Crystal record: CaRuZn (Imma)

The starting structure is a calculated one from the Alexandria database (agm005691223).

Method
The geometry is from r2SCAN (500 eV cutoff) under symmetry constraints. Values from the hybrid HSE06 follow a separate relaxation.

Computing times, on virtual CPUs of a shared Intel Xeon server
Method | k-points | One run
r2SCAN | 10×10×10 | 2.1 min on 1 CPU
r2SCAN+SOC | 10×10×10 | 1.9 min on 2 CPUs
HSE06 | 8×8×8 | 65 s on 8 CPUs
PBEsol+DMFT (w2dynamics) | 8×8×8 | not given
One run is the wall time to compute the 6-atom cell from scratch, at fixed geometry with those k-points, plus any analysis of its bands, orbitals and charges, which differs between methods. DMFT's k-points and times are for primitive cells, which can have fewer atoms, and one run covers its bands and all the iterations of its loop.

The plasma energy is the unscreened one, from the bands' slopes on the Fermi surface, which was sampled on a fine grid of its own, and not on the k-mesh. It is not the plasmon's energy, which is shifted by transitions between bands. Among metals that have been measured, Drude fits to optical data mostly come within 10% of such values for simple and noble metals. They are up to about 40% lower for transition metals and their compounds, and lower still for strongly correlated ones. The mean over directions is a root mean square. The resistivity is only the part that phonons cause in a perfect, ordered crystal, by the Boltzmann equation with harmonic phonons and no thermal expansion. In tests, half of 74 compounds measured 1.1 to 2 times r2SCAN's value, or 1.2 to 2.1 times PBEsol's, in part from their defects. A quarter measured more, carbides often several times as much, and a few about a third less than was computed. The mean over directions is the inverse of the mean conductivity, and is near a polycrystal's value. HSE06 tends to make a metal's bands too wide and its moments too large, so a GGA is often nearer to measurement.

Structure
{"space_group": "Imma (No. 74)", "abc_angstrom": [5.154, 5.453, 7.674], "angles": [90, 90, 90], "sites": [["Ca", "4e", 0, 0.25, 0.617], ["Zn", "4a", 0, 0, 0], ["Ru", "4c", 0.25, 0.25, 0.25]]}

Stability
At 0 K, r2SCAN finds no imaginary vibration in a supercell of 48 atoms.

Properties
Property | Method and value
Formation energy (eV/atom) | r2SCAN gives −0.189, HSE06 gives −0.151
Volume per atom (Å³) | r2SCAN gives 17.97, HSE06 gives 18.21
Resistivity from phonons at 300 K (mean over directions), in μΩ cm | r2SCAN gives 35.4
Drude plasma energy (mean over directions), in eV | r2SCAN gives 4.27

It has no band gap in r2SCAN. It has none in HSE06 either. Dynamical mean-field theory (PBEsol+DMFT in w2dynamics; U = 4.7 eV and J = 0.62 eV on Ru d) describes the paramagnet at 600 K. Such results depend on U and J. The paramagnet is a Fermi liquid. It has a mass enhancement of 1.2 and no large unscreened d moment.